Triclinic Ti2Ta4Nb from first principles

The starting structure is a calculated one from the Alexandria database (agm006022428).

Method
Structure relaxed by r2SCAN in our DFT code. Also run on that structure: the hybrid HSE06 (our DFT code). Relaxed separately: PBEsol (our DFT code) and the machine-learned potential PET-MAD-S 1.6.

Computing times, on virtual CPUs of a shared Intel Xeon server
Method | k-points | One run
r2SCAN (our DFT code) | 13×6×6 | 2.3 min on 2 CPUs
r2SCAN (VASP) | 13×6×6 | not given
PBEsol (our DFT code) | 13×6×6 | 90 s on 2 CPUs
r2SCAN+D3(BJ)-ATM (our DFT code) | 13×6×6 | 81 s on 2 CPUs
HSE06 (our DFT code) | 12×6×6 | 1.7 min on 8 CPUs
HSE12s (our DFT code) | 12×6×6 | 2 min on 8 CPUs
PET-MAD-S 1.6 | n/a | under 1 s on 1 CPU
One run is the wall time to compute the 7-atom cell from scratch, at fixed geometry with those k-points, plus any analysis of its bands, orbitals and charges, which differs between methods.

HSE06 tends to make a metal's bands too wide and its moments too large, so a GGA is often nearer to measurement. The density of states is a broadened average over interpolated bands, and can be 20% or more from the value at the Fermi level itself.

Properties
Formation energy (eV/atom): r2SCAN gives 0.037, PBEsol gives 0.032, PET-MAD-S 1.6 gives 0.026
Volume per atom (Å³): r2SCAN gives 17.79, PBEsol gives 17.32, PET-MAD-S 1.6 gives 17.88
Bulk modulus (GPa): PBEsol gives 172, PET-MAD-S 1.6 gives 128
Density of states at E_F (states/eV per atom): r2SCAN gives 1.32, HSE06 gives 1.01, PBEsol gives 1.49
Shear modulus (GPa): PBEsol gives 47, PET-MAD-S 1.6 gives 29
Debye temperature from elasticity (K): PBEsol gives 252, PET-MAD-S 1.6 gives 199
Highest phonon at Γ (cm⁻¹): PBEsol gives 203, PET-MAD-S 1.6 gives 214

It has no band gap in r2SCAN, and the states at the Fermi level are mainly Ta d and Ti d. It has none in HSE06 or HSE12s either.

Stability
At 0 K, PBEsol finds no imaginary vibration at the zone centre. In r2SCAN it is unstable against its elements.

Structure
The crystal is triclinic (P-1). Its primitive cell in POSCAR format:
Ti2Ta4Nb
1.0
-2.8486 -0.0216 0.0058
0.8013 -7.0836 -0.014
0.9411 3.5826 6.1693
Ti Nb Ta
2 1 4
Direct
0.4994 0.7201 0.5712
0.5006 0.2799 0.4288
0 0 0
0.1386 0.5714 0.8542
0.8614 0.4286 0.1458
0.2564 0.1392 0.7158
0.7436 0.8608 0.2842